Relaxed structures: ZrWMo2Si4

In ZrWMo2Si4, one W atom in 4 was replaced by Sc, Ag or Ta. All runs used one cell of 32 atoms, in which the atoms and the lattice relaxed.

Sc substituting for W in ZrWMo2Si4 (Pmm2), 1 in 4, relaxed in r2SCAN:
{"group": "Fmm2", "cell": {"a": 12.782, "b": 15.262, "c": 10.376}, "sites": [["Mo", "8b", 0.25, 0.25, 0.1102], ["Mo", "8c", 0, 0.2375, 0.6122], ["Mo", "8d", 0.1236, 0, 0.3587], ["Mo", "8d", 0.1288, 0, 0.8617], ["Sc", "4a", 0, 0, 0.6271], ["Si", "8c", 0, 0.1129, 0.9386], ["Si", "8c", 0, 0.1173, 0.4354], ["Si", "16e", 0.1132, 0.1273, 0.1821], ["Si", "16e", 0.142, 0.1242, 0.6836], ["Si", "16e", 0.2466, 0.1137, 0.4462], ["W", "4a", 0, 0, 0.1095], ["W", "8d", 0.2347, 0, 0.1158], ["Zr", "16e", 0.1249, 0.2477, 0.8656]]}

Sc substituting for W in ZrWMo2Si4 (Pmm2), 1 in 4, relaxed in PBE:
{"group": "Fmm2", "cell": {"a": 12.705, "b": 15.514, "c": 10.331}, "sites": [["Mo", "8b", 0.25, 0.25, 0.1101], ["Mo", "8c", 0, 0.2387, 0.6129], ["Mo", "8d", 0.1237, 0, 0.3588], ["Mo", "8d", 0.129, 0, 0.8622], ["Sc", "4a", 0, 0, 0.6255], ["Si", "8c", 0, 0.1137, 0.9377], ["Si", "8c", 0, 0.118, 0.4364], ["Si", "16e", 0.1153, 0.1273, 0.1822], ["Si", "16e", 0.1414, 0.1243, 0.6838], ["Si", "16e", 0.2466, 0.1148, 0.4463], ["W", "4a", 0, 0, 0.1097], ["W", "8d", 0.235, 0, 0.1154], ["Zr", "16e", 0.125, 0.2479, 0.8652]]}

Ag substituting for W in ZrWMo2Si4 (Pmm2), 1 in 4, relaxed in r2SCAN:
{"group": "Fmm2", "cell": {"a": 12.865, "b": 15.077, "c": 10.368}, "sites": [["Ag", "4a", 0, 0, 0.6182], ["Mo", "8b", 0.25, 0.25, 0.1121], ["Mo", "8c", 0, 0.2485, 0.6116], ["Mo", "8d", 0.1215, 0, 0.3625], ["Mo", "8d", 0.1271, 0, 0.8565], ["Si", "8c", 0, 0.1137, 0.9402], ["Si", "8c", 0, 0.1184, 0.4425], ["Si", "16e", 0.1197, 0.1235, 0.1847], ["Si", "16e", 0.1298, 0.1251, 0.6797], ["Si", "16e", 0.249, 0.1138, 0.4451], ["W", "4a", 0, 0, 0.1108], ["W", "8d", 0.2433, 0, 0.1169], ["Zr", "16e", 0.1253, 0.2486, 0.8651]]}

Ag substituting for W in ZrWMo2Si4 (Pmm2), 1 in 4, relaxed in PBE:
{"group": "Fmm2", "cell": {"a": 12.779, "b": 15.304, "c": 10.362}, "sites": [["Ag", "4a", 0, 0, 0.6183], ["Mo", "8b", 0.25, 0.25, 0.1114], ["Mo", "8c", 0, 0.247, 0.6114], ["Mo", "8d", 0.1219, 0, 0.3615], ["Mo", "8d", 0.1272, 0, 0.8574], ["Si", "8c", 0, 0.1148, 0.9405], ["Si", "8c", 0, 0.1184, 0.4424], ["Si", "16e", 0.1191, 0.1245, 0.1846], ["Si", "16e", 0.131, 0.1247, 0.6809], ["Si", "16e", 0.2489, 0.1145, 0.445], ["W", "4a", 0, 0, 0.1102], ["W", "8d", 0.2416, 0, 0.1167], ["Zr", "16e", 0.1253, 0.2487, 0.8646]]}

Ta substituting for W in ZrWMo2Si4 (Pmm2), 1 in 4, relaxed in r2SCAN:
{"group": "Fmm2", "cell": {"a": 12.681, "b": 15.188, "c": 10.42}, "sites": [["Mo", "8b", 0.25, 0.25, 0.1114], ["Mo", "8c", 0, 0.2422, 0.6112], ["Mo", "8d", 0.1243, 0, 0.3603], ["Mo", "8d", 0.1262, 0, 0.8593], ["Si", "8c", 0, 0.115, 0.9436], ["Si", "8c", 0, 0.117, 0.4397], ["Si", "16e", 0.118, 0.1258, 0.1836], ["Si", "16e", 0.1339, 0.1236, 0.6834], ["Si", "16e", 0.2488, 0.1151, 0.4453], ["Ta", "4a", 0, 0, 0.618], ["W", "4a", 0, 0, 0.1108], ["W", "8d", 0.2399, 0, 0.1133], ["Zr", "16e", 0.1253, 0.2488, 0.8641]]}

Ta substituting for W in ZrWMo2Si4 (Pmm2), 1 in 4, relaxed in PBE:
{"group": "Fmm2", "cell": {"a": 12.598, "b": 15.444, "c": 10.391}, "sites": [["Mo", "8b", 0.25, 0.25, 0.1112], ["Mo", "8c", 0, 0.243, 0.6114], ["Mo", "8d", 0.1245, 0, 0.3595], ["Mo", "8d", 0.1262, 0, 0.8601], ["Si", "8c", 0, 0.1157, 0.9433], ["Si", "8c", 0, 0.1174, 0.4398], ["Si", "16e", 0.1194, 0.1258, 0.1834], ["Si", "16e", 0.1337, 0.1238, 0.6845], ["Si", "16e", 0.2487, 0.1159, 0.4452], ["Ta", "4a", 0, 0, 0.6173], ["W", "4a", 0, 0, 0.111], ["W", "8d", 0.2409, 0, 0.1129], ["Zr", "16e", 0.1252, 0.2491, 0.8637]]}
